Relaxed structures: Cd2SSe

Films of Cd2SSe with (100) faces were cut to different thicknesses. Each has the bulk's composition, and bare surfaces. Indices refer to the conventional cell of the ordered crystal (Pmn21). On the hexagonal axes of the simpler crystal in which S and Se aren't told apart, (100) is of the type {11-20}. The in-plane lattice was held at the bulk's, and all atoms relaxed.

The (100) surface of Cd2SSe (Pmn21), 6.2 Å film, relaxed in LDA (Quantum ESPRESSO):
12
Lattice="7.224 0 0 0 6.7921 0 0 0 17.1634" pbc="T T F"
Se 6.775 0.864 6.285
S 4.027 4.289 6.425
Cd 6.164 3.244 6.877
Cd 4.568 6.596 6.94
Cd 0.613 0.218 8.582
S 3.054 0.935 8.582
Cd 3.046 3.486 8.582
Se 0.561 4.35 8.582
Cd 4.568 6.596 10.224
Cd 6.164 3.244 10.286
S 4.027 4.289 10.738
Se 6.775 0.864 10.878
